Relaxed structures: CrTa4NbC6

In CrTa4NbC6, every C atom was replaced by B, Si or Ge. Each began in the structure of CrTa4NbC6, and the atoms and the lattice relaxed within its symmetry.

CrTa4NbC6 (P2/m), spin-polarized, relaxed in PBEsol:
{"group": "P2/m", "cell": {"a": 5.374, "b": 3.121, "c": 7.593, "beta": 90.1}, "sites": [["C", "1a", 0, 0, 0], ["C", "1e", 0.5, 0.5, 0], ["C", "2m", 0.3265, 0, 0.3365], ["C", "2n", 0.16, 0.5, 0.659], ["Cr", "1c", 0, 0, 0.5], ["Nb", "1h", 0.5, 0.5, 0.5], ["Ta", "2m", 0.331, 0, 0.8333], ["Ta", "2n", 0.1636, 0.5, 0.1739]]}

CrTa4NbC6 (P2/m), spin-polarized, relaxed in r2SCAN+rVV10:
{"group": "P2/m", "cell": {"a": 5.41, "b": 3.137, "c": 7.661, "beta": 90.02}, "sites": [["C", "1a", 0, 0, 0], ["C", "1e", 0.5, 0.5, 0], ["C", "2m", 0.3279, 0, 0.3346], ["C", "2n", 0.1626, 0.5, 0.6632], ["Cr", "1c", 0, 0, 0.5], ["Nb", "1h", 0.5, 0.5, 0.5], ["Ta", "2m", 0.3303, 0, 0.837], ["Ta", "2n", 0.1654, 0.5, 0.173]]}

CrTa4NbC6 (P2/m), spin-polarized, relaxed in HSE06:
{"group": "P2/m", "cell": {"a": 5.407, "b": 3.134, "c": 7.654, "beta": 90.01}, "sites": [["C", "1a", 0, 0, 0], ["C", "1e", 0.5, 0.5, 0], ["C", "2m", 0.329, 0, 0.6652], ["C", "2n", 0.1637, 0.5, 0.3363], ["Cr", "1c", 0, 0, 0.5], ["Nb", "1h", 0.5, 0.5, 0.5], ["Ta", "2m", 0.3299, 0, 0.1628], ["Ta", "2n", 0.1668, 0.5, 0.8279]]}

CrTa4NbC6 (P2/m), spin-polarized, relaxed in HISS:
{"group": "P2/m", "cell": {"a": 5.395, "b": 3.125, "c": 7.636, "beta": 90.02}, "sites": [["C", "1a", 0, 0, 0], ["C", "1e", 0.5, 0.5, 0], ["C", "2m", 0.3295, 0, 0.6655], ["C", "2n", 0.1642, 0.5, 0.3356], ["Cr", "1c", 0, 0, 0.5], ["Nb", "1h", 0.5, 0.5, 0.5], ["Ta", "2m", 0.3297, 0, 0.1626], ["Ta", "2n", 0.1673, 0.5, 0.8285]]}

CrTa4NbB6 (P2/m), relaxed in PBEsol:
{"group": "P2/m", "cell": {"a": 5.5, "b": 3.187, "c": 7.793, "beta": 90.14}, "sites": [["B", "1a", 0, 0, 0], ["B", "1e", 0.5, 0.5, 0], ["B", "2m", 0.3218, 0, 0.3409], ["B", "2n", 0.1546, 0.5, 0.653], ["Cr", "1c", 0, 0, 0.5], ["Nb", "1h", 0.5, 0.5, 0.5], ["Ta", "2m", 0.332, 0, 0.8266], ["Ta", "2n", 0.1662, 0.5, 0.1684]]}

CrTa4NbB6 (P2/m), relaxed in r2SCAN+rVV10:
{"group": "P2/m", "cell": {"a": 5.522, "b": 3.197, "c": 7.82, "beta": 90.16}, "sites": [["B", "1a", 0, 0, 0], ["B", "1e", 0.5, 0.5, 0], ["B", "2m", 0.3222, 0, 0.3403], ["B", "2n", 0.1547, 0.5, 0.6536], ["Cr", "1c", 0, 0, 0.5], ["Nb", "1h", 0.5, 0.5, 0.5], ["Ta", "2m", 0.3319, 0, 0.827], ["Ta", "2n", 0.1662, 0.5, 0.1684]]}

CrTa4NbB6 (P2/m), relaxed in HSE06:
{"group": "P2/m", "cell": {"a": 5.517, "b": 3.191, "c": 7.807, "beta": 90.18}, "sites": [["B", "1a", 0, 0, 0], ["B", "1e", 0.5, 0.5, 0], ["B", "2m", 0.3216, 0, 0.3416], ["B", "2n", 0.1535, 0.5, 0.6515], ["Cr", "1c", 0, 0, 0.5], ["Nb", "1h", 0.5, 0.5, 0.5], ["Ta", "2m", 0.3318, 0, 0.8264], ["Ta", "2n", 0.1664, 0.5, 0.1687]]}

CrTa4NbB6 (P2/m), relaxed in HISS:
{"group": "P2/m", "cell": {"a": 5.503, "b": 3.182, "c": 7.782, "beta": 90.27}, "sites": [["B", "1a", 0, 0, 0], ["B", "1e", 0.5, 0.5, 0], ["B", "2m", 0.3216, 0, 0.3415], ["B", "2n", 0.1524, 0.5, 0.6507], ["Cr", "1c", 0, 0, 0.5], ["Nb", "1h", 0.5, 0.5, 0.5], ["Ta", "2m", 0.3316, 0, 0.8264], ["Ta", "2n", 0.1667, 0.5, 0.1687]]}

CrTa4NbSi6 (P2/m), spin-polarized, unstable to distortion according to a learned potential, relaxed in PBEsol (doubtful: two programs disagree under PBEsol):
{"group": "P2/m", "cell": {"a": 5.981, "b": 3.659, "c": 8.828, "beta": 92.72}, "sites": [["Cr", "1c", 0, 0, 0.5], ["Nb", "1h", 0.5, 0.5, 0.5], ["Si", "1a", 0, 0, 0], ["Si", "1e", 0.5, 0.5, 0], ["Si", "2m", 0.3206, 0, 0.337], ["Si", "2n", 0.1412, 0.5, 0.6507], ["Ta", "2m", 0.3234, 0, 0.8226], ["Ta", "2n", 0.1725, 0.5, 0.1596]]}

CrTa4NbSi6 (P2/m), spin-polarized, unstable to distortion according to a learned potential, relaxed in r2SCAN+rVV10:
{"group": "P2/m", "cell": {"a": 6.181, "b": 3.627, "c": 8.864, "beta": 90.79}, "sites": [["Cr", "1c", 0, 0, 0.5], ["Nb", "1h", 0.5, 0.5, 0.5], ["Si", "1a", 0, 0, 0], ["Si", "1e", 0.5, 0.5, 0], ["Si", "2m", 0.3249, 0, 0.3351], ["Si", "2n", 0.1551, 0.5, 0.6608], ["Ta", "2m", 0.3334, 0, 0.8357], ["Ta", "2n", 0.1706, 0.5, 0.16]]}

CrTa4NbSi6 (P2/m), spin-polarized, unstable to distortion according to a learned potential, relaxed in HSE06:
{"group": "P2/m", "cell": {"a": 6.213, "b": 3.619, "c": 8.887, "beta": 90.5}, "sites": [["Cr", "1c", 0, 0, 0.5], ["Nb", "1h", 0.5, 0.5, 0.5], ["Si", "1a", 0, 0, 0], ["Si", "1e", 0.5, 0.5, 0], ["Si", "2m", 0.3278, 0, 0.3344], ["Si", "2n", 0.1584, 0.5, 0.664], ["Ta", "2m", 0.3345, 0, 0.8392], ["Ta", "2n", 0.1721, 0.5, 0.1591]]}

CrTa4NbSi6 (P2/m), spin-polarized, unstable to distortion according to a learned potential, relaxed in HISS:
{"group": "P2/m", "cell": {"a": 6.212, "b": 3.609, "c": 8.868, "beta": 90.38}, "sites": [["Cr", "1c", 0, 0, 0.5], ["Nb", "1h", 0.5, 0.5, 0.5], ["Si", "1a", 0, 0, 0], ["Si", "1e", 0.5, 0.5, 0], ["Si", "2m", 0.3295, 0, 0.3335], ["Si", "2n", 0.16, 0.5, 0.6659], ["Ta", "2m", 0.3347, 0, 0.8406], ["Ta", "2n", 0.1725, 0.5, 0.159]]}

CrTa4NbGe6 (P2/m), spin-polarized, unstable to distortion according to a learned potential, relaxed in PBEsol:
{"group": "P2/m", "cell": {"a": 6.276, "b": 3.681, "c": 8.955, "beta": 90.78}, "sites": [["Cr", "1c", 0, 0, 0.5], ["Ge", "1a", 0, 0, 0], ["Ge", "1e", 0.5, 0.5, 0], ["Ge", "2m", 0.3229, 0, 0.3369], ["Ge", "2n", 0.1545, 0.5, 0.6585], ["Nb", "1h", 0.5, 0.5, 0.5], ["Ta", "2m", 0.3338, 0, 0.8326], ["Ta", "2n", 0.17, 0.5, 0.1619]]}

CrTa4NbGe6 (P2/m), spin-polarized, unstable to distortion according to a learned potential, relaxed in r2SCAN+rVV10:
{"group": "P2/m", "cell": {"a": 6.343, "b": 3.688, "c": 9.024, "beta": 90.35}, "sites": [["Cr", "1c", 0, 0, 0.5], ["Ge", "1a", 0, 0, 0], ["Ge", "1e", 0.5, 0.5, 0], ["Ge", "2m", 0.3265, 0, 0.3346], ["Ge", "2n", 0.1588, 0.5, 0.6635], ["Nb", "1h", 0.5, 0.5, 0.5], ["Ta", "2m", 0.3344, 0, 0.8375], ["Ta", "2n", 0.1704, 0.5, 0.1615]]}

CrTa4NbGe6 (P2/m), spin-polarized, unstable to distortion according to a learned potential, relaxed in HSE06:
{"group": "P2/m", "cell": {"a": 6.367, "b": 3.689, "c": 9.043, "beta": 90.22}, "sites": [["Cr", "1c", 0, 0, 0.5], ["Ge", "1a", 0, 0, 0], ["Ge", "1e", 0.5, 0.5, 0], ["Ge", "2m", 0.3283, 0, 0.3345], ["Ge", "2n", 0.1603, 0.5, 0.6655], ["Nb", "1h", 0.5, 0.5, 0.5], ["Ta", "2m", 0.3351, 0, 0.8397], ["Ta", "2n", 0.1722, 0.5, 0.161]]}

CrTa4NbGe6 (P2/m), spin-polarized, unstable to distortion according to a learned potential, relaxed in HISS:
{"group": "P2/m", "cell": {"a": 6.357, "b": 3.676, "c": 9.024, "beta": 90.18}, "sites": [["Cr", "1c", 0, 0, 0.5], ["Ge", "1a", 0, 0, 0], ["Ge", "1e", 0.5, 0.5, 0], ["Ge", "2m", 0.3299, 0, 0.3336], ["Ge", "2n", 0.1613, 0.5, 0.6672], ["Nb", "1h", 0.5, 0.5, 0.5], ["Ta", "2m", 0.3351, 0, 0.8408], ["Ta", "2n", 0.1728, 0.5, 0.1612]]}

CrTa4NbB6 (P2/m), held on the lattice of CrTa4NbC6, relaxed in r2SCAN:
{"group": "P2/m", "cell": {"a": 5.42, "b": 3.143, "c": 7.676, "beta": 90.01}, "sites": [["B", "1a", 0, 0, 0], ["B", "1e", 0.5, 0.5, 0], ["B", "2m", 0.3213, 0, 0.3411], ["B", "2n", 0.1541, 0.5, 0.6525], ["Cr", "1c", 0, 0, 0.5], ["Nb", "1h", 0.5, 0.5, 0.5], ["Ta", "2m", 0.332, 0, 0.8265], ["Ta", "2n", 0.1662, 0.5, 0.1685]]}

CrTa4NbB6 (P2/m), held on the lattice of CrTa4NbC6, relaxed in PBEsol:
{"group": "P2/m", "cell": {"a": 5.375, "b": 3.121, "c": 7.593, "beta": 90.1}, "sites": [["B", "1a", 0, 0, 0], ["B", "1e", 0.5, 0.5, 0], ["B", "2m", 0.3207, 0, 0.3419], ["B", "2n", 0.1537, 0.5, 0.6516], ["Cr", "1c", 0, 0, 0.5], ["Nb", "1h", 0.5, 0.5, 0.5], ["Ta", "2m", 0.3321, 0, 0.826], ["Ta", "2n", 0.1662, 0.5, 0.1686]]}

CrTa4NbB6 (P2/m), held on the lattice of CrTa4NbC6, relaxed in r2SCAN+rVV10:
{"group": "P2/m", "cell": {"a": 5.409, "b": 3.137, "c": 7.661, "beta": 90.03}, "sites": [["B", "1a", 0, 0, 0], ["B", "1e", 0.5, 0.5, 0], ["B", "2m", 0.3211, 0, 0.3412], ["B", "2n", 0.154, 0.5, 0.6524], ["Cr", "1c", 0, 0, 0.5], ["Nb", "1h", 0.5, 0.5, 0.5], ["Ta", "2m", 0.332, 0, 0.8264], ["Ta", "2n", 0.1662, 0.5, 0.1685]]}

CrTa4NbB6 (P2/m), held on the lattice of CrTa4NbC6, relaxed in HSE06:
{"group": "P2/m", "cell": {"a": 5.406, "b": 3.134, "c": 7.654, "beta": 90.0}, "sites": [["B", "1a", 0, 0, 0], ["B", "1e", 0.5, 0.5, 0], ["B", "2m", 0.3205, 0, 0.3424], ["B", "2n", 0.1529, 0.5, 0.6506], ["Cr", "1c", 0, 0, 0.5], ["Nb", "1h", 0.5, 0.5, 0.5], ["Ta", "2m", 0.332, 0, 0.8259], ["Ta", "2n", 0.1663, 0.5, 0.1687]]}

CrTa4NbB6 (P2/m), held on the lattice of CrTa4NbC6, relaxed in HISS:
{"group": "P2/m", "cell": {"a": 5.395, "b": 3.126, "c": 7.637, "beta": 90.02}, "sites": [["B", "1a", 0, 0, 0], ["B", "1e", 0.5, 0.5, 0], ["B", "2m", 0.3203, 0, 0.6576], ["B", "2n", 0.1521, 0.5, 0.3501], ["Cr", "1c", 0, 0, 0.5], ["Nb", "1h", 0.5, 0.5, 0.5], ["Ta", "2m", 0.3319, 0, 0.1741], ["Ta", "2n", 0.1665, 0.5, 0.8313]]}
